Relaxed structures: Ga3Al3As5Sb

In Ga3Al3As5Sb, every Sb atom was replaced by P or Bi. Each began in the structure of Ga3Al3As5Sb, and the atoms and the lattice relaxed within its symmetry.

Ga3Al3As5P (P3m1), relaxed in PBE (VASP):
{"group": "P3m1", "cell": {"a": 4.031, "c": 19.75}, "sites": [["Al", "1a", 0, 0, 0.3322], ["Al", "1b", "1/3", "2/3", 0.9957], ["Al", "1c", "2/3", "1/3", 0.6689], ["As", "1a", 0, 0, 0.4579], ["As", "1b", "1/3", "2/3", 0.1214], ["As", "1b", "1/3", "2/3", 0.627], ["As", "1c", "2/3", "1/3", 0.2904], ["As", "1c", "2/3", "1/3", 0.7945], ["Ga", "1a", 0, 0, 0.8377], ["Ga", "1b", "1/3", "2/3", 0.5009], ["Ga", "1c", "2/3", "1/3", 0.1644], ["P", "1a", 0, 0, 0.9591]]}
